Crystal record: ScMnB3C (Pbam)

The starting structure is that of ScFeB4 (Pbam), with Fe replaced by Mn, and the B on one of its sites replaced by C.

Method
VASP relaxed the atoms and the lattice in PBE, with PBE PAW potentials (B, C, Sc_sv, Mn_pv), a 520 eV cutoff, Gaussian smearing of 0.1 eV and 5×3×8 k-points along the computed cell's own vectors. The spins are collinear and spin–orbit coupling is left out, so no moment has an orbital part. An atom's moment is the part within a sphere round it, so the atoms' moments needn't add up to the cell's.

Computing times, on virtual CPUs of a shared server
Method | k-points | Work | Runs | Total CPU time
PBE (VASP) | 5×3×8 | 1 cell of 24 atoms, relaxed | 4 | 96 min
A total includes any relaxation, mostly from another method's geometry, and further runs for band edges, spin states, other properties or references, whose cells and meshes can differ.

The PBE formation energy is against the pure elements, each relaxed by the same method, and has no fitted corrections. In a test on known compounds, such values lay typically 0.05 eV per atom from measured enthalpies, and over 0.18 in one case of ten. It doesn't show whether the crystal is stable against other compounds.

Structure
The crystal is orthorhombic (Pbam). Its 24-atom cell in extended XYZ format, in Å:
24
Lattice="5.6445 0 0 0 10.808 0 0 0 3.3061" pbc="T T T"
B 4.878 0.38 1.653
B 0.767 10.428 1.653
B 2.055 5.024 1.653
B 3.589 5.784 1.653
B 5.002 4.88 1.653
B 0.643 5.928 1.653
B 2.18 0.524 1.653
B 3.465 10.284 1.653
B 5.514 3.273 1.653
B 0.131 7.535 1.653
B 2.692 2.131 1.653
B 2.953 8.677 1.653
C 4.492 1.997 1.653
C 1.153 8.811 1.653
C 1.669 3.407 1.653
C 3.975 7.401 1.653
Sc 3.553 3.818 0
Sc 2.091 6.99 0
Sc 0.731 1.586 0
Sc 4.914 9.222 0
Mn 3.578 1.014 0
Mn 2.066 9.794 0
Mn 0.756 4.39 0
Mn 4.888 6.418 0

Spin moments in μB, in the same order of atoms:
PBE: 0.00 0.00 0.00 0.00 0.00 0.00 0.00 0.00 0.00 0.00 0.00 0.00 0.00 0.00 0.00 0.00 0.00 0.00 0.00 0.00 0.00 0.00 0.00 0.00

Results
Net spin moment of the 24-atom cell: PBE gives 0.00 μB
Formation energy: PBE gives −0.495 eV/atom
Volume: PBE gives 8.40 Å³ per atom

In PBE the state given has no atom with a moment of 0.1 μB or more, and no gap or one of under 0.1 eV. Its spins started with sizes of 4 μB on Mn. The crystal was first relaxed from a start with parallel spins, and two other patterns of signs were then tried at that geometry. Both ended with much the same moments as the first. An order that wasn't tried may lie lower. The relaxation kept the symmetry of the atoms and their starting spins. Any distortions of under 0.02 Å were then averaged out.